Relaxed structures: Pb2SnTiO6

Hydrostatic pressure was applied to Pb2SnTiO6. The atoms and the lattice relaxed at each pressure.

Pb2SnTiO6 (P4/mmm), at 2 GPa, relaxed in PBEsol (VASP):
{"group": "P4/mmm", "cell": {"a": 3.995, "c": 7.939}, "sites": [["O", "2e", 0, 0.5, 0.5], ["O", "2f", 0, 0.5, 0], ["O", "2h", 0.5, 0.5, 0.2407], ["Pb", "2g", 0, 0, 0.24], ["Sn", "1d", 0.5, 0.5, 0.5], ["Ti", "1c", 0.5, 0.5, 0]]}

Pb2SnTiO6 (P4/mmm), at 4 GPa, relaxed in PBEsol (VASP):
{"group": "P4/mmm", "cell": {"a": 3.981, "c": 7.912}, "sites": [["O", "2e", 0, 0.5, 0.5], ["O", "2f", 0, 0.5, 0], ["O", "2h", 0.5, 0.5, 0.2408], ["Pb", "2g", 0, 0, 0.2402], ["Sn", "1d", 0.5, 0.5, 0.5], ["Ti", "1c", 0.5, 0.5, 0]]}
